Relaxed structures: AgCuIn2Se4

In AgCuIn2Se4, every Ag atom was replaced by Li, Na or K. Each began in the structure of AgCuIn2Se4, and the atoms and the lattice relaxed within its symmetry.

AgCuIn2Se4 (I-42m), relaxed in PBEsol (VASP):
{"group": "I-42m", "cell": {"a": 5.916, "c": 11.718}, "sites": [["Ag", "2a", 0, 0, 0], ["Cu", "2b", 0, 0, 0.5], ["In", "4d", 0, 0.5, 0.25], ["Se", "8i", 0.2349, 0.2349, 0.6155]]}

LiCuIn2Se4 (I-42m), relaxed in PBEsol (VASP):
{"group": "I-42m", "cell": {"a": 5.852, "c": 11.61}, "sites": [["Cu", "2b", 0, 0, 0.5], ["In", "4d", 0, 0.5, 0.25], ["Li", "2a", 0, 0, 0], ["Se", "8i", 0.2421, 0.2421, 0.613]]}

NaCuIn2Se4 (I-42m), relaxed in PBEsol (VASP):
{"group": "I-42m", "cell": {"a": 5.971, "c": 12.078}, "sites": [["Cu", "2b", 0, 0, 0.5], ["In", "4d", 0, 0.5, 0.25], ["Na", "2a", 0, 0, 0], ["Se", "8i", 0.224, 0.224, 0.6223]]}

KCuIn2Se4 (I-42m), relaxed in PBEsol (VASP):
{"group": "I-42m", "cell": {"a": 6.117, "c": 12.413}, "sites": [["Cu", "2b", 0, 0, 0.5], ["In", "4d", 0, 0.5, 0.25], ["K", "2a", 0, 0, 0], ["Se", "8i", 0.2067, 0.2067, 0.6316]]}

NaCuIn2Se4 (I-42m), held on the lattice of AgCuIn2Se4, relaxed in r2SCAN (VASP):
{"group": "I-42m", "cell": {"a": 5.948, "c": 11.856}, "sites": [["Cu", "2b", 0, 0, 0.5], ["In", "4d", 0, 0.5, 0.25], ["Na", "2a", 0, 0, 0], ["Se", "8i", 0.2272, 0.2272, 0.6217]]}

NaCuIn2Se4 (I-42m), held on the lattice of AgCuIn2Se4, relaxed in PBEsol (VASP):
{"group": "I-42m", "cell": {"a": 5.917, "c": 11.718}, "sites": [["Cu", "2b", 0, 0, 0.5], ["In", "4d", 0, 0.5, 0.25], ["Na", "2a", 0, 0, 0], ["Se", "8i", 0.226, 0.226, 0.6205]]}
